Relaxed structures: TaWMoP3

In TaWMoP3, every Mo atom was replaced by Cr or Nb. Each began in the structure of TaWMoP3, and the atoms and the lattice relaxed within its symmetry.

TaWCrP3 (P3m1), held on the lattice of TaWMoP3, relaxed in LDA (VASP):
{"group": "P3m1", "cell": {"a": 3.221, "c": 9.657}, "sites": [["Cr", "1a", 0, 0, 0.3294], ["P", "1b", "1/3", "2/3", 0.1799], ["P", "1b", "1/3", "2/3", 0.4799], ["P", "1b", "1/3", "2/3", 0.8405], ["Ta", "1a", 0, 0, 0.66], ["W", "1a", 0, 0, 0.0102]]}
